Relaxed structures: La2NBi

Films of La2NBi with (100) faces were cut to different thicknesses. Each has the bulk's composition, and bare surfaces. The in-plane lattice was held at the bulk's, and all atoms relaxed.

La2NBi (P4/nmm), relaxed in r2SCAN:
{"group": "P4/nmm", "origin": 2, "cell": {"a": 4.833, "c": 9.559}, "sites": [["Bi", "2c", 0.25, 0.25, 0.3009], ["La", "2a", 0.25, 0.75, 0], ["La", "2c", 0.25, 0.25, 0.6749], ["N", "2c", 0.25, 0.25, 0.9122]]}

The (100) surface of La2NBi (P4/nmm), 4.8 Å film, relaxed in r2SCAN:
8
Lattice="4.833 0 0 0 9.5588 0 0 0 15.3858" pbc="T T F"
La 2.416 0.116 6.419
Bi 0 2.922 6.367
La 0 6.431 6.916
N 0 8.698 6.87
N 2.416 0.861 8.515
La 2.416 3.128 8.469
Bi 2.416 6.637 9.019
La 0 9.443 8.966

The (100) surface of La2NBi (P4/nmm), 4.8 Å film, relaxed in PBEsol:
8
Lattice="4.7714 0 0 0 9.4139 0 0 0 15.3858" pbc="T T F"
La 2.386 0.099 6.422
Bi 0 2.851 6.42
La 0 6.336 6.88
N 0 8.582 6.86
N 2.386 0.832 8.526
La 2.386 3.078 8.505
Bi 2.386 6.563 8.966
La 0 9.315 8.964

The (100) surface of La2NBi (P4/nmm), 7.2 Å film, relaxed in r2SCAN:
12
Lattice="4.833 0 0 0 9.5588 0 0 0 17.7716" pbc="T T F"
La 2.416 0.227 6.445
Bi 0 2.83 6.493
N 0 8.601 6.557
La 0 6.45 6.659
N 2.416 0.719 8.886
La 2.416 3.122 8.886
Bi 2.416 6.633 8.886
La 0 9.546 8.886
La 0 6.45 11.112
N 0 8.601 11.215
La 2.416 0.227 11.326
Bi 0 2.83 11.278

The (100) surface of La2NBi (P4/nmm), 7.2 Å film, relaxed in PBEsol:
12
Lattice="4.7714 0 0 0 9.4139 0 0 0 17.7716" pbc="T T F"
La 2.386 0.179 6.461
Bi 0 2.786 6.535
N 0 8.494 6.559
La 0 6.341 6.677
N 2.386 0.718 8.886
La 2.386 3.079 8.886
Bi 2.386 6.582 8.886
La 0 9.405 8.886
La 0 6.341 11.095
Bi 0 2.786 11.236
N 0 8.494 11.213
La 2.386 0.179 11.31

The (100) surface of La2NBi (P4/nmm), 9.5 Å film, relaxed in r2SCAN:
16
Lattice="4.833 0 0 0 9.5588 0 0 0 20.1574" pbc="T T F"
La 2.416 0.316 6.331
Bi 0 2.986 6.442
N 0 8.702 6.666
La 0 6.511 6.785
N 2.416 0.803 8.544
La 2.416 3.162 8.697
La 0 0.053 8.856
Bi 2.416 6.69 8.985
Bi 0 2.868 11.172
La 2.416 9.506 11.302
La 0 6.397 11.461
N 0 8.755 11.613
La 2.416 3.048 13.373
N 2.416 0.857 13.491
Bi 2.416 6.573 13.716
La 0 9.243 13.826

The (100) surface of La2NBi (P4/nmm), 9.5 Å film, relaxed in PBEsol:
16
Lattice="4.7714 0 0 0 9.4139 0 0 0 20.1574" pbc="T T F"
La 2.386 0.269 6.376
Bi 0 2.916 6.512
N 0 8.574 6.701
La 0 6.391 6.807
N 2.386 0.778 8.58
La 2.386 3.113 8.728
La 0 0.045 8.898
Bi 2.386 6.599 8.993
Bi 0 2.815 11.164
La 2.386 9.369 11.26
La 0 6.301 11.429
N 0 8.636 11.578
La 2.386 3.023 13.351
N 2.386 0.84 13.457
Bi 2.386 6.498 13.645
La 0 9.145 13.782

The (100) surface of La2NBi (P4/nmm), 11.9 Å film, relaxed in r2SCAN:
20
Lattice="4.833 0 0 0 9.5588 0 0 0 22.5432" pbc="T T F"
La 2.416 0.311 6.332
Bi 0 2.93 6.461
N 0 8.63 6.574
La 0 6.46 6.705
N 2.416 0.743 8.613
La 0 0.001 8.82
La 2.416 3.096 8.802
Bi 2.416 6.627 8.925
Bi 0 2.754 11.272
La 0 6.404 11.272
N 0 8.663 11.272
La 2.416 9.497 11.272
Bi 2.416 6.627 13.618
La 0 0.001 13.723
La 2.416 3.096 13.741
N 2.416 0.743 13.93
La 0 6.46 15.839
N 0 8.63 15.969
Bi 0 2.93 16.082
La 2.416 0.311 16.211

The (100) surface of La2NBi (P4/nmm), 11.9 Å film, relaxed in PBEsol:
20
Lattice="4.7714 0 0 0 9.4139 0 0 0 22.5432" pbc="T T F"
La 2.386 0.256 6.386
Bi 0 2.884 6.52
N 0 8.523 6.613
La 0 6.353 6.75
N 2.386 0.738 8.654
La 2.386 3.057 8.844
Bi 2.386 6.558 8.949
La 0 9.413 8.867
Bi 0 2.712 11.272
La 0 6.289 11.272
N 0 8.536 11.272
La 2.386 9.351 11.272
Bi 2.386 6.558 13.594
La 2.386 3.057 13.699
La 0 9.413 13.676
N 2.386 0.738 13.89
La 0 6.353 15.794
N 0 8.523 15.93
Bi 0 2.884 16.024
La 2.386 0.256 16.158
